Relaxed structures from a DFT study of La on Si's site in Si2ON2 (Cmc21)

They can include metastable forms and reference structures, such as a clean host or a free molecule. Learned potentials proposed many of the starting structures, and made any amorphous part.

A periodic cell (LaN32O16Si31, charge -2, atomic moments summing to 0.6 μB), relaxed in r2SCAN:
80
Lattice="8.8846 -5.5009 0 -8.8846 -5.5009 0 0 -5.5009 -9.712" pbc="T T T"
Si -3.004 -12.913 -9.704
Si -1.595 -10.198 -9.696
O -4.553 -12.475 -9.567
Si 7.148 -10.128 -9.544
O -0.009 -9.903 -9.453
N -1.99 -11.712 -8.954
N 1.961 -11.71 -8.998
N 6.832 -11.73 -8.964
N -2.542 -8.955 -8.969
N 2.523 -8.97 -9.009
N 1.763 -6.272 -9.002
N 6.078 -8.918 -8.907
N -6.014 -8.81 -8.918
O 8.346 -10.149 -8.232
Si 1.554 -6.302 -7.355
Si -1.392 -6.089 -7.382
Si 1.597 -11.862 -7.313
Si -1.561 -11.835 -7.289
Si -5.86 -9.067 -7.294
Si 2.81 -9.056 -7.316
Si -2.774 -9.004 -7.25
Si 5.9 -9.057 -7.206
O 0.014 -12.228 -7.122
O -4.316 -9.394 -6.865
O 4.343 -9.379 -6.909
O 0.041 -6.67 -6.828
N 2.553 -13.065 -6.551
N -6.845 -10.312 -6.579
N 1.879 -10.318 -6.586
N -2.39 -7.496 -6.554
N 2.511 -7.537 -6.577
N -2.509 -13.038 -6.509
N -1.831 -10.295 -6.543
N 6.725 -10.335 -6.421
Si 1.608 -10.188 -4.889
Si -1.514 -10.136 -4.855
Si -5.992 -7.459 -4.893
Si -2.83 -7.397 -4.911
Si 2.914 -7.418 -4.926
Si -1.587 -4.683 -4.854
Si 1.596 -4.707 -4.931
Si 6.062 -7.385 -4.83
O 0.013 -4.404 -4.696
O 0.055 -9.797 -4.567
O -4.422 -7.123 -4.615
O 4.48 -7.061 -4.602
N 1.887 -11.76 -4.222
N 2.613 -8.95 -4.21
N -1.885 -11.649 -4.095
N -6.394 -8.968 -4.143
N -2.464 -8.909 -4.105
N 6.489 -8.883 -4.087
N -1.955 -6.172 -4.062
N 1.956 -6.215 -4.13
Si 3.002 -9.109 -2.536
Si 1.566 -6.392 -2.464
Si -7.24 -6.331 -2.517
Si 2.824 -3.612 -2.466
Si -2.905 -9.088 -2.441
Si -1.591 -6.37 -2.41
Si 7.342 -6.259 -2.398
Si -2.732 -3.551 -2.433
O 0.052 -11.91 -2.151
O -4.485 -9.398 -2.245
O 4.575 -9.243 -2.22
O -0.011 -6.75 -2.189
N 2.224 -10.414 -1.938
N 2.441 -7.664 -1.687
N -6.474 -7.641 -1.717
N -2.541 -7.584 -1.653
N 6.589 -7.605 -1.664
N 1.916 -4.876 -1.709
N -1.905 -4.848 -1.665
N -2.076 -10.335 -1.634
La 0.931 -9.657 -0.207
O 4.518 -6.883 -0.101
Si 3.002 -7.383 -0.039
Si 1.575 -4.697 -0.025
Si -2.847 -1.94 -0.047
Si 2.748 -1.879 -0.03
